Crystal record: MgHfZnCd (Cm)

MgHfZnCd was built from MgHfZn2 (P4/mmm) by replacing 50% of the Zn by Cd in an ordered pattern, then rearranging the Cd and Zn atoms into a pattern of space group Cm.

Method
The geometry is from r2SCAN (VASP, 450 eV cutoff) under symmetry constraints. Values from the machine-learned potential PET-OMAD-S follow a separate relaxation.

Computing times, on virtual CPUs of a shared AMD EPYC server
Method | k-points | One run
r2SCAN (VASP) | 6×6×6 | not given
r2SCAN (GPAW) | 6×6×6 | 41 min on 8 CPUs
PET-OMAD-S | n/a | under 1 s on 1 CPU
One run is the wall time to compute the 16-atom cell from scratch, at fixed geometry with those k-points, plus any analysis of its bands, orbitals and charges, which differs between methods.

The density of states is a broadened average over interpolated bands, and can be 20% or more from the value at the Fermi level itself.

Structure
The crystal is monoclinic (Cm). Its primitive cell in extended XYZ format, in Å:
16
Lattice="0 0 7.0999 -4.6776 -4.6001 3.5499 4.6592 -4.5819 -3.5499" pbc="T T T"
Mg 0 -9.157 0.103
Mg -0.031 -4.611 7.11
Mg 0 -9.157 3.447
Mg -0.031 -4.611 3.54
Cd -0.077 -2.278 5.325
Cd -0.087 -6.9 5.325
Cd 0.067 -2.31 1.775
Cd 2.345 -4.543 1.775
Zn 0.066 -6.863 1.775
Zn -2.315 -4.645 5.325
Zn 2.296 -4.646 5.325
Zn -2.378 -4.539 8.875
Hf -2.39 -2.355 7.118
Hf -2.289 -6.844 7.29
Hf -2.39 -2.355 3.531
Hf -2.289 -6.844 3.359

Properties
Method | Formation energy (eV/atom) | Volume per atom (Å³) | Bulk modulus (GPa) | Density of states within 0.4 eV of E_F (states/eV per atom)
r2SCAN | −0.097 | 19.02 | n/a | 0.38
PET-OMAD-S | −0.095 | 18.74 | 82 | n/a

It has no band gap in r2SCAN, and the states at the Fermi level are mainly Hf d.

Stability
At 0 K, PET-OMAD-S finds no imaginary vibration at the zone centre. In r2SCAN another ordering, of space group I4/mmm, lies 9 meV/atom lower.